Relaxed structures: V2O3

In V2O3, one O atom in 24 was replaced by N or S. All runs used one cell of 40 atoms, in which the atoms and the lattice relaxed.

N substituting for O in V2O3 (R-3c), 1 in 24, spin-polarized, relaxed in r2SCAN:
{"group": "C2", "cell": {"a": 10.997, "b": 9.923, "c": 7.37, "beta": 97.43}, "sites": [["N", "2b", 0, 0.4106, 0.5], ["O", "2a", 0, 0.0967, 0], ["O", "2a", 0, 0.5922, 0], ["O", "2b", 0, 0.9037, 0.5], ["O", "4c", 0.0764, 0.8277, 0.1551], ["O", "4c", 0.0767, 0.1713, 0.6575], ["O", "4c", 0.0792, 0.6707, 0.6558], ["O", "4c", 0.0793, 0.3294, 0.1555], ["O", "4c", 0.1694, 0.079, 0.3465], ["O", "4c", 0.1719, 0.9224, 0.8462], ["O", "4c", 0.1742, 0.4218, 0.8396], ["O", "4c", 0.1752, 0.5784, 0.3414], ["O", "4c", 0.2484, 0.8439, 0.4987], ["O", "4c", 0.2492, 0.1557, 0.0008], ["V", "4c", 0.0965, 0.7471, 0.4016], ["V", "4c", 0.0972, 0.2525, 0.9021], ["V", "4c", 0.0976, 0.255, 0.4082], ["V", "4c", 0.0984, 0.7479, 0.9034], ["V", "4c", 0.1486, 0.4958, 0.59], ["V", "4c", 0.1508, 0, 0.5976], ["V", "4c", 0.1511, 0.0009, 0.1019], ["V", "4c", 0.1531, 0.4987, 0.0932]]}

N substituting for O in V2O3 (R-3c), 1 in 24, spin-polarized, relaxed in PBEsol (doubtful):
{"group": "C2", "cell": {"a": 10.975, "b": 9.562, "c": 7.26, "beta": 100.34}, "sites": [["N", "2b", 0, 0.4124, 0.5], ["O", "2a", 0, 0.0878, 0], ["O", "2a", 0, 0.5871, 0], ["O", "2b", 0, 0.9119, 0.5], ["O", "4c", 0.081, 0.6686, 0.6627], ["O", "4c", 0.081, 0.8313, 0.1621], ["O", "4c", 0.0813, 0.1675, 0.6625], ["O", "4c", 0.0815, 0.3313, 0.162], ["O", "4c", 0.1679, 0.0806, 0.3375], ["O", "4c", 0.169, 0.9186, 0.8377], ["O", "4c", 0.1696, 0.5818, 0.3363], ["O", "4c", 0.1697, 0.4192, 0.8367], ["O", "4c", 0.2496, 0.1629, 0.0004], ["O", "4c", 0.2499, 0.3376, 0.501], ["V", "4c", 0.0897, 0.2536, 0.4125], ["V", "4c", 0.0899, 0.7492, 0.4098], ["V", "4c", 0.09, 0.2504, 0.9096], ["V", "4c", 0.0902, 0.7498, 0.9101], ["V", "4c", 0.1551, 0.4973, 0.5851], ["V", "4c", 0.1592, 0.0009, 0.0911], ["V", "4c", 0.1599, 0.9995, 0.5893], ["V", "4c", 0.1604, 0.5, 0.0887]]}

S substituting for O in V2O3 (R-3c), 1 in 24, spin-polarized, relaxed in r2SCAN (doubtful):
{"group": "C2", "cell": {"a": 11.157, "b": 9.977, "c": 7.385, "beta": 97.31}, "sites": [["O", "2a", 0, 0.0913, 0], ["O", "2a", 0, 0.5944, 0], ["O", "2b", 0, 0.9071, 0.5], ["O", "4c", 0.0775, 0.8277, 0.1543], ["O", "4c", 0.0776, 0.1688, 0.657], ["O", "4c", 0.0782, 0.3246, 0.1552], ["O", "4c", 0.08, 0.6794, 0.6589], ["O", "4c", 0.1591, 0.0736, 0.3348], ["O", "4c", 0.1714, 0.9202, 0.8374], ["O", "4c", 0.1781, 0.4207, 0.8585], ["O", "4c", 0.1805, 0.5837, 0.3462], ["O", "4c", 0.2452, 0.8414, 0.4983], ["O", "4c", 0.25, 0.1539, 0.0001], ["S", "2b", 0, 0.4238, 0.5], ["V", "4c", 0.0974, 0.7506, 0.4051], ["V", "4c", 0.0981, 0.7512, 0.904], ["V", "4c", 0.0983, 0.2467, 0.904], ["V", "4c", 0.1023, 0.2445, 0.4048], ["V", "4c", 0.1507, 0.9989, 0.5923], ["V", "4c", 0.1511, 0.996, 0.0875], ["V", "4c", 0.1523, 0.4989, 0.1041], ["V", "4c", 0.172, 0.5109, 0.6148]]}

S substituting for O in V2O3 (R-3c), 1 in 24, spin-polarized, relaxed in PBEsol (doubtful):
{"group": "C2", "cell": {"a": 11.158, "b": 9.634, "c": 7.264, "beta": 100.14}, "sites": [["O", "2a", 0, 0.0881, 0], ["O", "2a", 0, 0.5857, 0], ["O", "2b", 0, 0.9098, 0.5], ["O", "4c", 0.0783, 0.8296, 0.1616], ["O", "4c", 0.0795, 0.1674, 0.663], ["O", "4c", 0.0824, 0.3305, 0.1615], ["O", "4c", 0.0856, 0.6748, 0.6653], ["O", "4c", 0.1573, 0.0811, 0.3325], ["O", "4c", 0.1695, 0.9179, 0.8374], ["O", "4c", 0.1753, 0.4162, 0.8437], ["O", "4c", 0.1779, 0.5833, 0.3416], ["O", "4c", 0.2449, 0.8366, 0.4979], ["O", "4c", 0.2486, 0.1603, 0.0005], ["S", "2b", 0, 0.4346, 0.5], ["V", "4c", 0.0895, 0.7465, 0.4095], ["V", "4c", 0.09, 0.248, 0.9115], ["V", "4c", 0.0925, 0.7478, 0.913], ["V", "4c", 0.0944, 0.2496, 0.413], ["V", "4c", 0.1552, 0.9992, 0.5912], ["V", "4c", 0.1576, 0.9984, 0.0889], ["V", "4c", 0.1603, 0.5007, 0.0914], ["V", "4c", 0.1804, 0.503, 0.6056]]}
